Relaxed structures: InO

In InO, a fraction x of the In atoms was replaced by Al. Every composition used one cell of 8 atoms with 4 of these sites, and the atoms and the lattice relaxed.

InO (I4/mmm), relaxed in r2SCAN (VASP):
{"group": "I4/mmm", "cell": {"a": 3.923, "c": 9.514}, "sites": [["In", "4e", 0, 0, 0.1456], ["O", "4d", 0, 0.5, 0.25]]}

InO (I4/mmm), relaxed in WC (Quantum ESPRESSO):
{"group": "I4/mmm", "cell": {"a": 3.905, "c": 9.47}, "sites": [["In", "4e", 0, 0, 0.145], ["O", "4d", 0, 0.5, 0.25]]}

InO (I4/mmm), relaxed in SG4 (VASP):
{"group": "I4/mmm", "cell": {"a": 3.919, "c": 9.491}, "sites": [["In", "4e", 0, 0, 0.1453], ["O", "4d", 0, 0.5, 0.25]]}

InO (started in I4/mmm), relaxed in rSCAN (VASP):
{"group": "Fmmm", "cell": {"a": 5.538, "b": 5.541, "c": 9.512}, "sites": [["In", "8i", 0, 0, 0.1457], ["O", "8f", 0.25, 0.25, 0.25]]}

InO (I4/mmm), relaxed in B3PW91 (VASP):
{"group": "I4/mmm", "cell": {"a": 3.929, "c": 9.497}, "sites": [["In", "4e", 0, 0, 0.1459], ["O", "4d", 0, 0.5, 0.25]]}

InO (started in I4/mmm), relaxed in BLYP (SIESTA):
{"group": "Fmmm", "cell": {"a": 5.756, "b": 5.758, "c": 9.73}, "sites": [["In", "8i", 0, 0, 0.1458], ["O", "8f", 0.25, 0.25, 0.25]]}

AlIn3O4 (Amm2), relaxed in PBEsol (VASP):
{"group": "Amm2", "cell": {"a": 5.37, "b": 5.361, "c": 9.297}, "sites": [["Al", "2b", 0.5, 0, 0.6792], ["In", "2a", 0, 0, 0.1375], ["In", "2a", 0, 0, 0.8501], ["In", "2b", 0.5, 0, 0.3744], ["O", "8f", 0.2634, 0.2403, 0.7397]]}

AlIn3O4 (Amm2), relaxed in SG4 (VASP):
{"group": "Amm2", "cell": {"a": 5.369, "b": 5.359, "c": 9.305}, "sites": [["Al", "2b", 0.5, 0, 0.3205], ["In", "2a", 0, 0, 0.15], ["In", "2a", 0, 0, 0.8624], ["In", "2b", 0.5, 0, 0.6256], ["O", "8f", 0.2636, 0.2403, 0.2604]]}

AlIn3O4 (Amm2), relaxed in rSCAN (VASP):
{"group": "Amm2", "cell": {"a": 5.361, "b": 5.354, "c": 9.33}, "sites": [["Al", "2b", 0.5, 0, 0.3196], ["In", "2a", 0, 0, 0.15], ["In", "2a", 0, 0, 0.8619], ["In", "2b", 0.5, 0, 0.6264], ["O", "8f", 0.2637, 0.2395, 0.2605]]}

AlIn3O4 (Amm2), relaxed in B3PW91 (VASP):
{"group": "Amm2", "cell": {"a": 5.376, "b": 5.371, "c": 9.331}, "sites": [["Al", "2b", 0.5, 0, 0.3194], ["In", "2a", 0, 0, 0.1506], ["In", "2a", 0, 0, 0.8622], ["In", "2b", 0.5, 0, 0.6262], ["O", "8f", 0.2635, 0.2394, 0.2604]]}

AlInO2 (I4mm), relaxed in PBEsol (VASP):
{"group": "I4mm", "cell": {"a": 3.639, "c": 9.066}, "sites": [["Al", "2a", 0, 0, 0.831], ["In", "2a", 0, 0, 0.128], ["O", "4b", 0, 0.5, 0.2705]]}

AlInO2 (I4mm), relaxed in WC (Quantum ESPRESSO):
{"group": "I4mm", "cell": {"a": 3.641, "c": 9.053}, "sites": [["Al", "2a", 0, 0, 0.8316], ["In", "2a", 0, 0, 0.1284], ["O", "4b", 0, 0.5, 0.27]]}

AlInO2 (I4mm), relaxed in SG4 (VASP):
{"group": "I4mm", "cell": {"a": 3.635, "c": 9.071}, "sites": [["Al", "2a", 0, 0, 0.8309], ["In", "2a", 0, 0, 0.1279], ["O", "4b", 0, 0.5, 0.2706]]}

AlInO2 (I4mm), relaxed in rSCAN (VASP):
{"group": "I4mm", "cell": {"a": 3.628, "c": 9.087}, "sites": [["Al", "2a", 0, 0, 0.8306], ["In", "2a", 0, 0, 0.1282], ["O", "4b", 0, 0.5, 0.2706]]}

AlInO2 (I4mm), relaxed in B3PW91 (VASP):
{"group": "I4mm", "cell": {"a": 3.639, "c": 9.099}, "sites": [["Al", "2a", 0, 0, 0.8308], ["In", "2a", 0, 0, 0.1286], ["O", "4b", 0, 0.5, 0.2703]]}

AlInO2 (I4mm), relaxed in BLYP (SIESTA):
{"group": "I4mm", "cell": {"a": 3.739, "c": 9.302}, "sites": [["Al", "2a", 0, 0, 0.83], ["In", "2a", 0, 0, 0.1259], ["O", "4b", 0, 0.5, 0.272]]}

Al3InO4 (Amm2), relaxed in PBEsol (VASP):
{"group": "Amm2", "cell": {"a": 5.077, "b": 5.074, "c": 8.72}, "sites": [["Al", "2a", 0, 0, 0.8225], ["Al", "2b", 0.5, 0, 0.3503], ["Al", "2b", 0.5, 0, 0.6693], ["In", "2a", 0, 0, 0.1169], ["O", "8f", 0.2584, 0.2429, 0.7603]]}

Al3InO4 (Amm2), relaxed in SG4 (VASP):
{"group": "Amm2", "cell": {"a": 5.069, "b": 5.066, "c": 8.724}, "sites": [["Al", "2a", 0, 0, 0.8222], ["Al", "2b", 0.5, 0, 0.3501], ["Al", "2b", 0.5, 0, 0.6697], ["In", "2a", 0, 0, 0.1166], ["O", "8f", 0.2585, 0.243, 0.7603]]}

Al3InO4 (Amm2), relaxed in rSCAN (VASP):
{"group": "Amm2", "cell": {"a": 5.056, "b": 5.055, "c": 8.718}, "sites": [["Al", "2a", 0, 0, 0.8221], ["Al", "2b", 0.5, 0, 0.3494], ["Al", "2b", 0.5, 0, 0.6706], ["In", "2a", 0, 0, 0.1168], ["O", "8f", 0.2585, 0.2426, 0.7603]]}

Al3InO4 (Amm2), relaxed in B3PW91 (VASP):
{"group": "Amm2", "cell": {"a": 5.071, "b": 5.071, "c": 8.729}, "sites": [["Al", "2a", 0, 0, 0.8222], ["Al", "2b", 0.5, 0, 0.35], ["Al", "2b", 0.5, 0, 0.6704], ["In", "2a", 0, 0, 0.1173], ["O", "8f", 0.2584, 0.2424, 0.76]]}

AlO (I4/mmm), relaxed in r2SCAN (VASP):
{"group": "I4/mmm", "cell": {"a": 3.504, "c": 8.291}, "sites": [["Al", "4e", 0, 0, 0.1566], ["O", "4d", 0, 0.5, 0.25]]}

AlO (I4/mmm), relaxed in PBEsol (VASP):
{"group": "I4/mmm", "cell": {"a": 3.515, "c": 8.319}, "sites": [["Al", "4e", 0, 0, 0.1558], ["O", "4d", 0, 0.5, 0.25]]}

AlO (I4/mmm), relaxed in WC (Quantum ESPRESSO):
{"group": "I4/mmm", "cell": {"a": 3.521, "c": 8.312}, "sites": [["Al", "4e", 0, 0, 0.1555], ["O", "4d", 0, 0.5, 0.25]]}

AlO (I4/mmm), relaxed in SG4 (VASP):
{"group": "I4/mmm", "cell": {"a": 3.509, "c": 8.314}, "sites": [["Al", "4e", 0, 0, 0.1559], ["O", "4d", 0, 0.5, 0.25]]}

AlO (I4/mmm), relaxed in rSCAN (VASP):
{"group": "I4/mmm", "cell": {"a": 3.499, "c": 8.282}, "sites": [["Al", "4e", 0, 0, 0.1565], ["O", "4d", 0, 0.5, 0.25]]}

AlO (I4/mmm), relaxed in B3PW91 (VASP):
{"group": "I4/mmm", "cell": {"a": 3.509, "c": 8.294}, "sites": [["Al", "4e", 0, 0, 0.1563], ["O", "4d", 0, 0.5, 0.25]]}

AlO (started in I4/mmm), relaxed in BLYP (SIESTA):
{"group": "Fmmm", "cell": {"a": 5.09, "b": 5.091, "c": 8.449}, "sites": [["Al", "8i", 0, 0, 0.154], ["O", "8f", 0.25, 0.25, 0.25]]}
